Relaxed structures: LaAlO3

In LaAlO3, a fraction x of the La atoms was replaced by Y. Every composition used one cell of 20 atoms with 4 of these sites, and the atoms and the lattice relaxed.

La3YAl4O12 (Im-3m), unstable to distortion according to a learned potential, relaxed in PBEsol (Quantum ESPRESSO):
{"group": "Im-3m", "cell": {"a": 7.488}, "sites": [["Al", "8c", 0.25, 0.25, 0.25], ["La", "6b", 0, 0, 0.5], ["O", "24h", 0, 0.2477, 0.2477], ["Y", "2a", 0, 0, 0]]}

LaYAl2O6 (P4/mmm), relaxed in PBEsol (Quantum ESPRESSO):
{"group": "P4/mmm", "cell": {"a": 5.266, "c": 3.714}, "sites": [["Al", "2f", 0, 0.5, 0], ["La", "1b", 0, 0, 0.5], ["O", "2e", 0, 0.5, 0.5], ["O", "4j", 0.2548, 0.2548, 0], ["Y", "1d", 0.5, 0.5, 0.5]]}

LaY3Al4O12 (Im-3m), unstable to distortion according to a learned potential, relaxed in PBEsol (Quantum ESPRESSO):
{"group": "Im-3m", "cell": {"a": 7.393}, "sites": [["Al", "8c", 0.25, 0.25, 0.25], ["La", "2a", 0, 0, 0], ["O", "24h", 0, 0.2525, 0.2525], ["Y", "6b", 0, 0, 0.5]]}

YAlO3 (Pm-3m), relaxed in PBEsol (Quantum ESPRESSO):
{"group": "Pm-3m", "cell": {"a": 3.672}, "sites": [["Al", "1a", 0, 0, 0], ["O", "3d", 0, 0, 0.5], ["Y", "1b", 0.5, 0.5, 0.5]]}
